Computed properties of InGa2P2Bi (Cm)

This crystal was derived from InGa2P2Sb (Cm; itself made from GaP by substitution) by replacing Sb by Bi.

How was it computed?
Structure relaxed by r2SCAN in our DFT code. Also run on that structure: the hybrid HSE06 (our DFT code).

Computing times, on virtual CPUs of a shared AMD EPYC server
Method | k-points | One run
r2SCAN (our DFT code) | 7×7×5 | 73 s on 1 CPU
SCAN+rVV10 (VASP) | 7×7×5 | not given
LAK (VASP) | 7×7×5 | not given
HISS (our DFT code) | 4×4×3 | 77 s on 1 CPU
HSE06 (our DFT code) | 4×4×3 | 90 s on 1 CPU
One run is the wall time to compute the 6-atom cell from scratch, at fixed geometry with those k-points, plus any analysis of its bands, orbitals and charges, which differs between methods. Semilocal runs correct the energies, forces and stresses of HSE06 (our DFT code) for a coarse k-mesh, and a single run's time leaves them out.

Spin-orbit coupling is left out of the properties listed below, though the crystal holds Bi. The formation energy's elemental references include orthorhombic P. For the thermal conductivity, force constants were fitted to randomly displaced supercells, with k-meshes of their own, for the phonons' Boltzmann equation with three-phonon, four-phonon and isotope scattering. The crystal is perfect, ordered and at its 0 K volume, and conduction and scattering by electrons are left out. With r2SCAN or PBEsol, half of about 90 measured crystals came within a fifth and nine in ten within a factor of 2, not counting the softest and most anharmonic, for which no value is given. Where a gap was too narrow for Born charges, long-range dipole forces are left out, which in tests changed a value by up to about 10%. A random alloy can conduct several times less than an ordered one, and tens of times less if its masses differ widely. The HSE06 k-mesh is coarse, which can put its gap about 0.1 eV off.

Where are the atoms?
The crystal is monoclinic (Cm). Its primitive cell in POSCAR format:
InGa2P2Bi
1.0
6.8512 -2.0771 -0.0094
6.8512 2.0771 -0.0094
-2.4986 0 5.3631
P Ga In Bi
2 2 1 1
Direct
0.4979 0.4979 0.2728
0.8291 0.8291 0.5654
0.3466 0.3466 0.3678
0.668 0.668 0.6237
0.984 0.984 0.0058
0.1743 0.1743 0.9145

What is known of its stability?
At 0 K, r2SCAN finds no imaginary vibration at the zone centre.

What does the calculation predict?
Method | Band gap (eV) | Formation energy (eV/atom) | Volume per atom (Å³) | Mean lattice thermal conductivity at 300 K (W/(m K))
r2SCAN | 0.00 | −0.261 | 25.42 | 12.7
HSE06 | 0.30 | n/a | n/a | n/a

It has no band gap in r2SCAN. The hybrid HISS in our DFT code disagrees on the band gap, giving 0.60 eV.